SnZn2Te3 (I4/mmm)

SnZn2Te3 was built from SnGe2Te3 (I4/mmm; itself made from GeTe by substitution) by replacing Ge by Zn.

Method
We optimised the atoms and lattice with plane-wave PBE in GPAW, keeping the symmetry. For comparison we relaxed it with the machine-learned potential PET-MAD-S 1.6.

Computing times, on virtual CPUs of a shared server
Method | k-points | One run
PBE (GPAW) | 9×9×9 | 6.2 min on 8 CPUs
PET-MAD-S 1.6 | n/a | under 1 s on 1 CPU
One run is the wall time to compute the 6-atom cell from scratch, at fixed geometry with those k-points, plus any analysis of its bands, orbitals and charges, which differs between methods.

A machine-learned potential finds that this structure, once disturbed, distorts and gains at least 52 meV per atom. The density of states is a broadened average over interpolated bands, and can be 20% or more from the value at the Fermi level itself.

Structure
The crystal is tetragonal, I4/mmm (No. 139), with a = 4.254 Å, c = 17.755 Å. Its sites are Zn 4e (0, 0, 0.1675); Sn 2b (0, 0, 1/2); Te 2a (0, 0, 0), 4e (0, 0, 0.3282).

Properties
Method | Formation energy (eV/atom) | Volume per atom (Å³) | Density of states at E_F (states/eV per atom)
PBE | −0.169 | 26.77 | 0.30
PET-MAD-S 1.6 | −0.224 | 26.44 | n/a

It has no band gap in PBE.

Stability
At 0 K, PET-MAD-S 1.6 finds it unstable, with imaginary vibration at the zone centre (down to 68i cm⁻¹).